Relaxed structures: K2S2O4ClF

A uniaxial stress strained K2S2O4ClF along [100]. Positive strain is tensile. Indices refer to the conventional cell of the ordered crystal (Pm). The atoms and the rest of the lattice relaxed, so that the only stress is the imposed one.

K2S2O4ClF (Pm), relaxed in PBEsol (VASP):
{"group": "Pm", "cell": {"a": 4.956, "b": 5.558, "c": 7.653, "beta": 106.58}, "sites": [["Cl", "1a", 0.9077, 0, 0.8803], ["F", "1b", 0.2147, 0.5, 0.1864], ["K", "1a", 0.1486, 0, 0.3063], ["K", "1b", 0.8201, 0.5, 0.6684], ["O", "2c", 0.3177, 0.2194, 0.6701], ["O", "2c", 0.6631, 0.2806, 0.3158], ["S", "1a", 0.3679, 0, 0.783], ["S", "1b", 0.5793, 0.5, 0.2037]]}

K2S2O4ClF (Pm), relaxed in LDA (SIESTA) (doubtful: it relaxed to a cell whose proportions differ from the given one's by over 8%):
{"group": "Pm", "cell": {"a": 4.759, "b": 5.29, "c": 6.782, "beta": 101.29}, "sites": [["Cl", "1a", 0.8472, 0, 0.8989], ["F", "1b", 0.2476, 0.5, 0.1473], ["K", "1a", 0.1956, 0, 0.3085], ["K", "1b", 0.7957, 0.5, 0.6826], ["O", "2c", 0.2892, 0.2326, 0.677], ["O", "2c", 0.6904, 0.2685, 0.3108], ["S", "1a", 0.3227, 0, 0.803], ["S", "1b", 0.6321, 0.5, 0.1842]]}

K2S2O4ClF (Pm), -1% uniaxial strain along [100], relaxed in PBEsol (VASP):
{"group": "Pm", "cell": {"a": 4.906, "b": 5.57, "c": 7.698, "beta": 107.0}, "sites": [["Cl", "1a", 0.9175, 0, 0.8811], ["F", "1b", 0.2052, 0.5, 0.1864], ["K", "1a", 0.1461, 0, 0.3073], ["K", "1b", 0.8231, 0.5, 0.6676], ["O", "2c", 0.3213, 0.2188, 0.6696], ["O", "2c", 0.6593, 0.2811, 0.3159], ["S", "1a", 0.3735, 0, 0.7824], ["S", "1b", 0.5734, 0.5, 0.204]]}

K2S2O4ClF (Pm), -1% uniaxial strain along [100], relaxed in LDA (SIESTA) (doubtful: it relaxed to a cell whose proportions differ from the given one's by over 8%):
{"group": "Pm", "cell": {"a": 4.71, "b": 5.304, "c": 6.785, "beta": 100.65}, "sites": [["Cl", "1a", 0.8448, 0, 0.9001], ["F", "1b", 0.2482, 0.5, 0.1473], ["K", "1a", 0.1968, 0, 0.3086], ["K", "1b", 0.7944, 0.5, 0.6822], ["O", "2c", 0.2879, 0.2318, 0.676], ["O", "2c", 0.6922, 0.2692, 0.3113], ["S", "1a", 0.3197, 0, 0.802], ["S", "1b", 0.6359, 0.5, 0.185]]}

K2S2O4ClF (Pm), -2% uniaxial strain along [100], relaxed in PBEsol (VASP):
{"group": "Pm", "cell": {"a": 4.857, "b": 5.583, "c": 7.693, "beta": 106.54}, "sites": [["Cl", "1a", 0.9138, 0, 0.883], ["F", "1b", 0.2056, 0.5, 0.1836], ["K", "1a", 0.1491, 0, 0.3084], ["K", "1b", 0.8212, 0.5, 0.6677], ["O", "2c", 0.3198, 0.2182, 0.6694], ["O", "2c", 0.661, 0.2817, 0.3161], ["S", "1a", 0.3708, 0, 0.7823], ["S", "1b", 0.5778, 0.5, 0.2041]]}

K2S2O4ClF (Pm), -2% uniaxial strain along [100], relaxed in LDA (SIESTA) (doubtful: it relaxed to a cell whose proportions differ from the given one's by over 8%):
{"group": "Pm", "cell": {"a": 4.664, "b": 5.323, "c": 6.79, "beta": 100.05}, "sites": [["Cl", "1a", 0.8432, 0, 0.9013], ["F", "1b", 0.2485, 0.5, 0.1467], ["K", "1a", 0.1976, 0, 0.3086], ["K", "1b", 0.7929, 0.5, 0.6824], ["O", "2c", 0.2871, 0.2309, 0.6751], ["O", "2c", 0.6934, 0.2702, 0.3119], ["S", "1a", 0.3174, 0, 0.8012], ["S", "1b", 0.6394, 0.5, 0.1857]]}

K2S2O4ClF (Pm), -3% uniaxial strain along [100], relaxed in PBEsol (VASP):
{"group": "Pm", "cell": {"a": 4.807, "b": 5.598, "c": 7.706, "beta": 106.34}, "sites": [["Cl", "1a", 0.9146, 0, 0.8846], ["F", "1b", 0.2028, 0.5, 0.1811], ["K", "1a", 0.1504, 0, 0.3095], ["K", "1b", 0.8208, 0.5, 0.6675], ["O", "2c", 0.3198, 0.2176, 0.6692], ["O", "2c", 0.6609, 0.2823, 0.3163], ["S", "1a", 0.3706, 0, 0.7821], ["S", "1b", 0.5793, 0.5, 0.2042]]}

K2S2O4ClF (Pm), -3% uniaxial strain along [100], relaxed in LDA (SIESTA) (doubtful: it relaxed to a cell whose proportions differ from the given one's by over 8%):
{"group": "Pm", "cell": {"a": 4.62, "b": 5.341, "c": 6.788, "beta": 99.23}, "sites": [["Cl", "1a", 0.8385, 0, 0.9025], ["F", "1b", 0.2515, 0.5, 0.1465], ["K", "1a", 0.199, 0, 0.3077], ["K", "1b", 0.7905, 0.5, 0.6826], ["O", "2c", 0.2849, 0.23, 0.674], ["O", "2c", 0.6963, 0.2711, 0.3129], ["S", "1a", 0.3129, 0, 0.8], ["S", "1b", 0.6453, 0.5, 0.1868]]}

K2S2O4ClF (Pm), -3% uniaxial strain along [100], other dimensions held, relaxed in PBEsol (VASP):
{"group": "Pm", "cell": {"a": 4.808, "b": 5.557, "c": 7.611, "beta": 105.58}, "sites": [["Cl", "1a", 0.901, 0, 0.8861], ["F", "1b", 0.2138, 0.5, 0.1752], ["K", "1a", 0.1583, 0, 0.3099], ["K", "1b", 0.8145, 0.5, 0.6695], ["O", "2c", 0.3125, 0.2191, 0.6709], ["O", "2c", 0.6678, 0.2808, 0.3154], ["S", "1a", 0.3607, 0, 0.7847], ["S", "1b", 0.591, 0.5, 0.202]]}

K2S2O4ClF (Pm), -3% uniaxial strain along [100], other dimensions held, relaxed in LDA (SIESTA):
{"group": "Pm", "cell": {"a": 4.613, "b": 5.29, "c": 6.772, "beta": 100.77}, "sites": [["Cl", "1a", 0.8468, 0, 0.903], ["F", "1b", 0.2407, 0.5, 0.1424], ["K", "1a", 0.1983, 0, 0.3118], ["K", "1b", 0.7938, 0.5, 0.6827], ["O", "2c", 0.2884, 0.2322, 0.6768], ["O", "2c", 0.6928, 0.2691, 0.31], ["S", "1a", 0.3211, 0, 0.8038], ["S", "1b", 0.6369, 0.5, 0.1829]]}
